Relaxed structures: HfNi11P

One point defect at a time was put into HfNi11P: Ni vacancy (next to 8 Ni and 2 P); Ni vacancy (next to 10 Ni). The perfect cell has 26 atoms. Its lattice was held, and the atoms relaxed.

A neutral Ni vacancy (next to 8 Ni and 2 P) in HfNi11P (C2/m), 26-atom cell, relaxed in r2SCAN:
25
Lattice="2.2802 -5.6719 -0.0039 2.5548 0 5.6251 -6.5659 0 5.6406" pbc="T T T"
Ni 2.297 -3.815 1.979
Ni 0.008 -1.921 2
P 3.463 -5.665 2.734
P -3.189 -0.007 2.895
Ni 0.267 -3.751 3.629
Ni -2.023 -1.857 3.65
Ni 2.497 -4.501 4.349
Ni 0.267 -1.205 4.327
Ni -1.99 -4.43 4.374
Ni -4.301 -1.22 4.405
Ni 3.686 -2.874 5.635
Ni -3.146 -2.836 5.635
Ni -0.857 -2.798 5.619
Ni 1.415 -2.836 5.627
Hf 0.261 -5.65 5.686
Ni -1.991 -4.452 6.865
Ni 2.562 -4.467 6.928
Ni -4.301 -1.242 6.896
Ni 0.332 -1.171 6.905
Ni 0.307 -3.629 7.621
Ni -1.936 -1.979 7.606
Ni -3.008 0 8.449
Ni -1.801 -3.693 9.289
Ni -4.044 -2.043 9.274
Hf -3.998 -0.022 11.208

A neutral Ni vacancy (next to 8 Ni and 2 P) in HfNi11P (C2/m), 26-atom cell, relaxed in PBEsol:
25
Lattice="2.2747 -5.6561 -0.0039 2.5486 0 5.6143 -6.5504 0 5.6299" pbc="T T T"
Ni 2.289 -3.802 1.973
Ni 0.009 -1.917 1.996
P 3.451 -5.651 2.727
P -3.177 -0.005 2.891
Ni 0.265 -3.739 3.622
Ni -2.016 -1.854 3.645
Ni 2.49 -4.488 4.341
Ni 0.266 -1.201 4.323
Ni -1.986 -4.418 4.368
Ni -4.289 -1.216 4.396
Ni 3.676 -2.865 5.622
Ni -3.138 -2.828 5.624
Ni -0.854 -2.791 5.611
Ni 1.411 -2.828 5.616
Hf 0.262 -5.635 5.676
Ni 2.557 -4.455 6.909
Ni -1.987 -4.44 6.852
Ni -4.29 -1.238 6.88
Ni 0.332 -1.168 6.892
Ni 0.31 -3.621 7.61
Ni -1.93 -1.972 7.593
Ni -3.001 0 8.433
Ni -1.798 -3.684 9.269
Ni -4.038 -2.035 9.253
Hf -3.99 -0.021 11.187

A neutral Ni vacancy (next to 10 Ni) in HfNi11P (C2/m), 26-atom cell, spin-polarized, relaxed in r2SCAN:
25
Lattice="2.2802 -5.6719 -0.0039 2.5548 0 5.6251 -6.5659 0 5.6406" pbc="T T T"
Ni 2.309 -3.662 1.919
Ni 0.103 -1.991 1.962
P 1.274 -0.113 2.765
Ni -1.003 0 2.816
P -1 -5.559 2.864
Ni 0.172 -3.681 3.667
Ni -2.034 -2.01 3.71
Ni 2.623 -4.44 4.323
Ni -4.207 -1.23 4.387
Ni 0.269 -1.208 4.425
Ni -2.115 -4.398 4.465
Hf 0.306 -5.615 5.631
Ni -5.33 -2.861 5.614
Ni 1.415 -2.836 5.627
Hf 2.523 -0.057 5.623
Ni -0.962 -2.811 5.655
Ni 2.56 -4.464 6.83
Ni -4.176 -1.274 6.804
Ni -2.084 -4.442 6.882
Ni 0.206 -1.232 6.932
Ni 0.293 -3.662 7.621
Ni -2.026 -2.04 7.599
Ni -3.008 0 8.449
Ni -1.71 -3.632 9.295
Ni -4.03 -2.01 9.274

A neutral Ni vacancy (next to 10 Ni) in HfNi11P (C2/m), 26-atom cell, spin-polarized, relaxed in PBEsol:
25
Lattice="2.2747 -5.6561 -0.0039 2.5486 0 5.6143 -6.5504 0 5.6299" pbc="T T T"
Ni 2.334 -3.674 1.958
Ni 0.095 -1.978 1.953
Ni -1 0 2.811
P -1.001 -5.605 2.868
Ni 0.179 -3.678 3.665
Ni -2.06 -1.982 3.66
Ni 2.582 -4.458 4.372
Ni -2.1 -4.371 4.413
Ni -4.23 -1.219 4.419
Ni 0.291 -1.225 4.366
Hf 0.288 -5.618 5.627
Ni -5.297 -2.895 5.63
Ni -0.98 -2.762 5.618
Ni 1.411 -2.828 5.616
Hf 2.535 -0.038 5.605
Ni -2.046 -4.437 6.829
Ni -4.177 -1.285 6.835
Ni 2.531 -4.431 6.866
Ni 0.241 -1.198 6.861
Ni 0.258 -3.644 7.577
Ni -1.95 -1.988 7.616
P -5.275 -0.051 8.38
Ni -3.001 0 8.433
Ni -1.778 -3.668 9.247
Ni -3.986 -2.012 9.285
